Relaxed structures: Sc3Al2N5

Biaxial strain was applied to Sc3Al2N5 in the (0001) plane. Positive strain is tensile. Indices refer to the conventional cell of the ordered crystal (R-3m). On the cubic axes of the simpler crystal in which Al and Sc aren't told apart, (0001) is of the type {111}. The atoms and the rest of the lattice relaxed, so that the only stress is the imposed one.

Sc3Al2N5 (R-3m), relaxed in PBEsol (Quantum ESPRESSO):
{"group": "R-3m", "cell": {"a": 3.058, "c": 37.107}, "sites": [["Al", "6c", 0, 0, 0.3991], ["N", "3b", 0, 0, 0.5], ["N", "6c", 0, 0, 0.0961], ["N", "6c", 0, 0, 0.2981], ["Sc", "3a", 0, 0, 0], ["Sc", "6c", 0, 0, 0.202]]}

Sc3Al2N5 (R-3m), -1.2% biaxial strain in the (0001) plane, relaxed in PBEsol (Quantum ESPRESSO):
{"group": "R-3m", "cell": {"a": 3.022, "c": 37.281}, "sites": [["Al", "6c", 0, 0, 0.399], ["N", "3b", 0, 0, 0.5], ["N", "6c", 0, 0, 0.096], ["N", "6c", 0, 0, 0.298], ["Sc", "3a", 0, 0, 0], ["Sc", "6c", 0, 0, 0.202]]}

Sc3Al2N5 (R-3m), +1.2% biaxial strain in the (0001) plane, relaxed in PBEsol (Quantum ESPRESSO):
{"group": "R-3m", "cell": {"a": 3.095, "c": 36.932}, "sites": [["Al", "6c", 0, 0, 0.3991], ["N", "3b", 0, 0, 0.5], ["N", "6c", 0, 0, 0.0962], ["N", "6c", 0, 0, 0.2981], ["Sc", "3a", 0, 0, 0], ["Sc", "6c", 0, 0, 0.202]]}

Sc3Al2N5 (R-3m), +2.4% biaxial strain in the (0001) plane, relaxed in PBEsol (Quantum ESPRESSO):
{"group": "R-3m", "cell": {"a": 3.132, "c": 36.758}, "sites": [["Al", "6c", 0, 0, 0.3991], ["N", "3b", 0, 0, 0.5], ["N", "6c", 0, 0, 0.0963], ["N", "6c", 0, 0, 0.2982], ["Sc", "3a", 0, 0, 0], ["Sc", "6c", 0, 0, 0.202]]}

Sc3Al2N5 (R-3m), +2.4% biaxial strain in the (0001) plane, other dimensions held, relaxed in PBEsol (Quantum ESPRESSO):
{"group": "R-3m", "cell": {"a": 3.132, "c": 37.107}, "sites": [["Al", "6c", 0, 0, 0.3991], ["N", "3b", 0, 0, 0.5], ["N", "6c", 0, 0, 0.0963], ["N", "6c", 0, 0, 0.2982], ["Sc", "3a", 0, 0, 0], ["Sc", "6c", 0, 0, 0.2019]]}
